Relaxed structures: MgCu9Sn2

One point defect at a time was put into MgCu9Sn2: Cu vacancy (site 3 of 3); Cu-on-Sn antisite. The perfect cell has 36 atoms. Its lattice was held, and the atoms relaxed.

MgCu9Sn2 (C2/m), relaxed in r2SCAN:
{"group": "C2/m", "cell": {"a": 8.624, "b": 4.979, "c": 8.475, "beta": 109.83}, "sites": [["Cu", "2d", 0, 0.5, 0.5], ["Cu", "4i", 0.0846, 0.5, 0.2494], ["Cu", "4i", 0.1667, 0.5, 0.9991], ["Cu", "8j", 0.1673, 0.2478, 0.7499], ["Mg", "2a", 0, 0, 0], ["Sn", "4i", 0.1378, 0, 0.4133]]}

MgCu9Sn2 (C2/m), relaxed in PBEsol:
{"group": "C2/m", "cell": {"a": 8.583, "b": 4.956, "c": 8.456, "beta": 109.78}, "sites": [["Cu", "2d", 0, 0.5, 0.5], ["Cu", "4i", 0.0845, 0.5, 0.2495], ["Cu", "4i", 0.1668, 0.5, 0.9993], ["Cu", "8j", 0.1672, 0.2479, 0.7499], ["Mg", "2a", 0, 0, 0], ["Sn", "4i", 0.1376, 0, 0.4128]]}

A neutral Cu vacancy (site 3 of 3) in MgCu9Sn2 (C2/m), 36-atom cell, relaxed in r2SCAN:
35
Lattice="0 -2.8745 7.9731 7.4683 4.3118 0 -7.4683 4.3118 0" pbc="T T T"
Cu 0.035 2.893 0.013
Mg 0.028 0.04 0.068
Mg -2.523 4.256 0.12
Cu -3.725 2.156 1.934
Cu -1.251 6.45 1.948
Cu 3.733 2.141 1.986
Cu -1.254 2.152 1.989
Cu -4.998 4.328 1.978
Cu -0.007 4.33 2.008
Cu 5 4.32 1.974
Cu 1.207 6.475 1.986
Cu 1.249 2.17 2.058
Sn -0.016 -0.024 3.329
Sn -2.522 4.311 3.328
Sn 2.543 4.346 3.254
Cu -4.957 2.837 3.966
Cu 4.999 2.897 3.974
Cu -0.174 2.948 4.066
Sn 2.478 1.455 4.641
Sn 0.003 5.672 4.724
Sn -2.439 1.494 4.829
Cu 1.233 -0.736 5.949
Cu 5.002 1.398 5.936
Cu 1.26 3.577 5.948
Cu -1.214 -0.733 5.983
Cu -4.971 1.426 5.989
Cu 0.032 1.421 5.972
Cu -3.721 3.62 5.96
Cu 3.743 3.607 5.98
Mg 2.502 1.447 7.89
Cu 5.008 2.817 7.943
Cu -0.02 2.876 7.921
Cu -2.47 4.303 7.931
Cu 2.491 -1.395 7.96
Cu 2.438 4.299 7.961

A neutral Cu vacancy (site 3 of 3) in MgCu9Sn2 (C2/m), 36-atom cell, relaxed in PBEsol:
35
Lattice="0 -2.8611 7.9575 7.4334 4.2917 0 -7.4334 4.2917 0" pbc="T T T"
Cu 0.03 2.873 0.01
Mg 0.028 0.034 0.056
Mg -2.506 4.24 0.095
Cu -3.707 2.144 1.938
Cu -1.247 2.139 1.991
Cu 3.716 2.135 1.979
Cu -4.97 4.308 1.975
Cu -0.008 4.308 1.998
Cu 4.973 4.297 1.968
Cu -1.243 6.421 1.957
Cu 1.206 6.441 1.973
Cu 1.245 2.158 2.051
Sn -0.011 -0.025 3.315
Sn -2.509 4.294 3.317
Sn 2.522 4.322 3.258
Cu -4.941 2.827 3.958
Cu 4.97 2.882 3.968
Cu -0.159 2.936 4.053
Sn 2.465 1.449 4.649
Sn -0.003 5.645 4.722
Sn -2.425 1.487 4.797
Cu 1.228 -0.73 5.939
Cu 4.98 1.39 5.926
Cu -3.696 3.596 5.944
Cu 1.248 3.564 5.946
Cu -1.211 -0.727 5.969
Cu -4.946 1.421 5.974
Cu 0.025 1.419 5.964
Cu 3.726 3.59 5.968
Cu 2.481 -1.391 7.944
Mg 2.486 1.441 7.909
Cu 4.984 2.81 7.931
Cu -0.038 2.871 7.905
Cu -2.447 4.274 7.911
Cu 2.439 4.283 7.945

A neutral Cu-on-Sn antisite in MgCu9Sn2 (C2/m), 36-atom cell, relaxed in r2SCAN:
36
Lattice="0 -2.8745 7.9731 7.4683 4.3118 0 -7.4683 4.3118 0" pbc="T T T"
Cu 0 2.874 0.03
Cu -2.476 7.19 0
Cu 2.476 7.19 0
Mg 0 0.023 0.326
Cu -1.244 2.112 1.99
Cu 1.244 2.112 1.99
Cu -3.738 2.161 2.013
Cu 3.738 2.161 2.013
Cu -5.021 4.325 2.012
Cu 0 4.325 2.005
Cu 5.021 4.325 2.012
Cu -1.207 6.505 2.018
Cu 1.207 6.505 2.018
Cu 0 -0.007 3.25
Sn -2.481 4.321 3.304
Sn 2.481 4.321 3.304
Cu 0 2.804 3.974
Cu -5.034 2.903 3.997
Cu 5.034 2.903 3.997
Sn -2.326 1.341 4.556
Sn 2.326 1.341 4.556
Sn 0 5.923 4.662
Cu -4.901 1.411 5.944
Cu 4.901 1.411 5.944
Cu -1.231 3.654 5.937
Cu 1.231 3.654 5.937
Cu -1.253 -0.707 6.035
Cu 1.253 -0.707 6.035
Cu 0 1.439 6.029
Cu -3.676 3.541 5.952
Cu 3.676 3.541 5.952
Mg -2.476 1.424 7.901
Mg 2.476 1.424 7.901
Cu -4.924 2.844 7.968
Cu 4.924 2.844 7.968
Cu 0 2.928 7.969

A neutral Cu-on-Sn antisite in MgCu9Sn2 (C2/m), 36-atom cell, relaxed in PBEsol:
36
Lattice="0 -2.8611 7.9575 7.4334 4.2917 0 -7.4334 4.2917 0" pbc="T T T"
Cu 0 2.864 0.027
Cu -2.469 7.156 -0.001
Cu 2.469 7.156 -0.001
Mg 0 0.02 0.283
Cu -3.719 2.15 2.009
Cu -1.235 2.099 1.99
Cu 1.235 2.099 1.99
Cu 3.719 2.15 2.009
Cu -4.999 4.304 2.008
Cu 0 4.304 2.002
Cu 4.999 4.304 2.008
Cu -1.202 6.476 2.012
Cu 1.202 6.476 2.012
Cu 0 -0.007 3.255
Sn -2.47 4.299 3.299
Sn 2.47 4.299 3.299
Cu 0 2.8 3.968
Cu -5.008 2.888 3.987
Cu 5.008 2.888 3.987
Sn -2.32 1.337 4.552
Sn 2.32 1.337 4.552
Sn 0 5.893 4.64
Cu -4.887 1.407 5.936
Cu 4.887 1.407 5.936
Cu -3.664 3.53 5.939
Cu 3.664 3.53 5.939
Cu -1.226 3.633 5.931
Cu 1.226 3.633 5.931
Cu -1.244 -0.706 6.018
Cu 1.244 -0.706 6.018
Cu 0 1.43 6.008
Mg -2.465 1.42 7.903
Mg 2.465 1.42 7.903
Cu -4.906 2.835 7.955
Cu 4.906 2.835 7.955
Cu 0 2.904 7.956
